Relaxed structures: Mg2AgInSe4

In Mg2AgInSe4, one In atom in 5 was replaced by Si or Ga. All runs used one cell of 40 atoms, in which the atoms and the lattice relaxed.

Mg2AgInSe4 (I-42m), relaxed in r2SCANh:
{"group": "I-42m", "cell": {"a": 6.069, "c": 11.751}, "sites": [["Ag", "2a", 0, 0, 0], ["In", "2b", 0, 0, 0.5], ["Mg", "4d", 0, 0.5, 0.25], ["Se", "8i", 0.2444, 0.2444, 0.3709]]}

Si substituting for In in Mg2AgInSe4 (I-42m), 1 in 5, relaxed in r2SCAN:
{"group": "I-4", "cell": {"a": 13.583, "c": 11.68}, "sites": [["Ag", "2a", 0, 0, 0], ["Ag", "8g", 0.1014, 0.7003, 0.4986], ["In", "8g", 0.0981, 0.7017, 0.0003], ["Mg", "2c", 0, 0.5, 0.25], ["Mg", "2d", 0, 0.5, 0.75], ["Mg", "8g", 0.0992, 0.199, 0.7449], ["Mg", "8g", 0.1005, 0.1983, 0.2548], ["Se", "8g", 0.0458, 0.8616, 0.3827], ["Se", "8g", 0.0483, 0.347, 0.1321], ["Se", "8g", 0.0501, 0.8482, 0.8684], ["Se", "8g", 0.0529, 0.3518, 0.6269], ["Se", "8g", 0.2454, 0.7516, 0.13], ["Si", "2b", 0, 0, 0.5]]}

Si substituting for In in Mg2AgInSe4 (I-42m), 1 in 5, relaxed in PBEsol:
{"group": "I-4", "cell": {"a": 13.485, "c": 11.655}, "sites": [["Ag", "2a", 0, 0, 0], ["Ag", "8g", 0.1025, 0.7015, 0.5002], ["In", "8g", 0.0962, 0.7017, 0.0007], ["Mg", "2c", 0, 0.5, 0.25], ["Mg", "2d", 0, 0.5, 0.75], ["Mg", "8g", 0.0982, 0.1995, 0.7434], ["Mg", "8g", 0.1019, 0.1978, 0.2554], ["Se", "8g", 0.0452, 0.8625, 0.3869], ["Se", "8g", 0.049, 0.8503, 0.8696], ["Se", "8g", 0.0507, 0.3517, 0.6243], ["Se", "8g", 0.0522, 0.3475, 0.1316], ["Se", "8g", 0.2454, 0.753, 0.1293], ["Si", "2b", 0, 0, 0.5]]}

Si substituting for In in Mg2AgInSe4 (I-42m), 1 in 5, relaxed in HSE06:
{"group": "I-4", "cell": {"a": 13.589, "c": 11.718}, "sites": [["Ag", "2a", 0, 0, 0], ["Ag", "8g", 0.1016, 0.7011, 0.5005], ["In", "8g", 0.0972, 0.7018, 0.0008], ["Mg", "2c", 0, 0.5, 0.25], ["Mg", "2d", 0, 0.5, 0.75], ["Mg", "8g", 0.0984, 0.1991, 0.7443], ["Mg", "8g", 0.1013, 0.1983, 0.2547], ["Se", "8g", 0.045, 0.8631, 0.3835], ["Se", "8g", 0.0492, 0.347, 0.1319], ["Se", "8g", 0.0502, 0.848, 0.8685], ["Se", "8g", 0.0535, 0.3523, 0.6263], ["Se", "8g", 0.2441, 0.7519, 0.1305], ["Si", "2b", 0, 0, 0.5]]}

Ga substituting for In in Mg2AgInSe4 (I-42m), 1 in 5, relaxed in r2SCAN:
{"group": "I-4", "cell": {"a": 13.556, "c": 11.683}, "sites": [["Ag", "2a", 0, 0, 0], ["Ag", "8g", 0.1017, 0.7026, 0.4984], ["Ga", "2b", 0, 0, 0.5], ["In", "8g", 0.098, 0.701, 0.0007], ["Mg", "2c", 0, 0.5, 0.25], ["Mg", "2d", 0, 0.5, 0.75], ["Mg", "8g", 0.0986, 0.1983, 0.7444], ["Mg", "8g", 0.1002, 0.198, 0.2547], ["Se", "8g", 0.0457, 0.8613, 0.3801], ["Se", "8g", 0.0489, 0.3473, 0.1317], ["Se", "8g", 0.0504, 0.8476, 0.8693], ["Se", "8g", 0.0524, 0.3518, 0.6266], ["Se", "8g", 0.2447, 0.7516, 0.1308]]}

Ga substituting for In in Mg2AgInSe4 (I-42m), 1 in 5, relaxed in PBEsol:
{"group": "I-4", "cell": {"a": 13.459, "c": 11.652}, "sites": [["Ag", "2a", 0, 0, 0], ["Ag", "8g", 0.1016, 0.7031, 0.4986], ["Ga", "2b", 0, 0, 0.5], ["In", "8g", 0.0977, 0.7007, 0.0007], ["Mg", "2c", 0, 0.5, 0.25], ["Mg", "2d", 0, 0.5, 0.75], ["Mg", "8g", 0.0987, 0.1984, 0.7445], ["Mg", "8g", 0.1003, 0.1981, 0.2545], ["Se", "8g", 0.0462, 0.8596, 0.3812], ["Se", "8g", 0.0498, 0.8493, 0.871], ["Se", "8g", 0.0505, 0.3512, 0.6251], ["Se", "8g", 0.0512, 0.3481, 0.13], ["Se", "8g", 0.2463, 0.7521, 0.1291]]}

Ga substituting for In in Mg2AgInSe4 (I-42m), 1 in 5, relaxed in r2SCANh:
{"group": "I-4", "cell": {"a": 13.54, "c": 11.663}, "sites": [["Ag", "2a", 0, 0, 0], ["Ag", "8g", 0.1016, 0.7024, 0.4986], ["Ga", "2b", 0, 0, 0.5], ["In", "8g", 0.0981, 0.701, 0.0007], ["Mg", "2c", 0, 0.5, 0.25], ["Mg", "2d", 0, 0.5, 0.75], ["Mg", "8g", 0.0986, 0.1982, 0.7444], ["Mg", "8g", 0.1002, 0.198, 0.2547], ["Se", "8g", 0.0456, 0.8616, 0.3801], ["Se", "8g", 0.0484, 0.3472, 0.1317], ["Se", "8g", 0.0506, 0.8471, 0.8694], ["Se", "8g", 0.0529, 0.3519, 0.6267], ["Se", "8g", 0.2443, 0.7515, 0.1308]]}

Ga substituting for In in Mg2AgInSe4 (I-42m), 1 in 5, relaxed in HSE06:
{"group": "I-4", "cell": {"a": 13.571, "c": 11.718}, "sites": [["Ag", "2a", 0, 0, 0], ["Ag", "8g", 0.1014, 0.7023, 0.499], ["Ga", "2b", 0, 0, 0.5], ["In", "8g", 0.0981, 0.7009, 0.0007], ["Mg", "2c", 0, 0.5, 0.25], ["Mg", "2d", 0, 0.5, 0.75], ["Mg", "8g", 0.0986, 0.1982, 0.7447], ["Mg", "8g", 0.1002, 0.198, 0.2545], ["Se", "8g", 0.0456, 0.8615, 0.3799], ["Se", "8g", 0.0483, 0.3472, 0.1314], ["Se", "8g", 0.0506, 0.847, 0.8695], ["Se", "8g", 0.0531, 0.3519, 0.6268], ["Se", "8g", 0.2442, 0.7512, 0.1307]]}
